Computed properties of ZrRuAl (P-62m)

The starting structure is a calculated one from the Alexandria database (agm002197947).

How was it computed?
Structure relaxed by PBEsol in our DFT code. Relaxed separately: the machine-learned potential PET-OMat-S.

Computing times, on virtual CPUs of a shared AMD EPYC server
Method | k-points | One run
PBEsol (our DFT code) | 5×5×9 | 24 s on 1 CPU
SCAN+rVV10 (VASP) | 5×5×9 | not given
revTPSS (VASP) | 5×5×9 | not given
HSE06 (our DFT code) | 5×5×9 | 65 s on 4 CPUs
HSE12 (our DFT code) | 5×5×9 | 70 s on 4 CPUs
PET-OMat-S | n/a | under 1 s on 1 CPU
One run is the wall time to compute the 9-atom cell from scratch, at fixed geometry with those k-points, plus any analysis of its bands, orbitals and charges, which differs between methods.

The resistivity is only the part that phonons cause in a perfect, ordered crystal, by the Boltzmann equation with harmonic phonons and no thermal expansion. In tests, half of 74 compounds measured 1.1 to 2 times r2SCAN's value, or 1.2 to 2.1 times PBEsol's, in part from their defects. A quarter measured more, carbides often several times as much, and a few about a third less than was computed. The mean over directions is the inverse of the mean conductivity, and is near a polycrystal's value.

Where are the atoms?
The crystal is hexagonal (P-62m). Its primitive cell in extended XYZ format, in Å:
9
Lattice="7.2495 0 0 -3.6248 6.2783 0 0 0 3.2937" pbc="T T T"
Al -0.97 1.679 1.647
Al 1.939 0 1.647
Al 2.655 4.599 1.647
Zr -2.179 3.774 0
Zr 4.358 0 0
Zr 1.446 2.504 0
Ru 0 0 0
Ru 3.625 2.093 1.647
Ru 0 4.186 1.647

What does the calculation predict?
Method | Formation energy (eV/atom) | Volume per atom (Å³) | Resistivity from phonons at 300 K (mean over directions), in μΩ cm | Bulk modulus (GPa)
PBEsol | −0.607 | 16.66 | 58.5 | 164
PET-OMat-S | −0.622 | 17.19 | n/a | 148

It has no band gap in PBEsol, and the states at the Fermi level are mainly Zr d and Ru d. It has none in HSE06 or HSE12 either.

What is known of its stability?
At 0 K, PBEsol finds no imaginary vibration in a supercell of 144 atoms.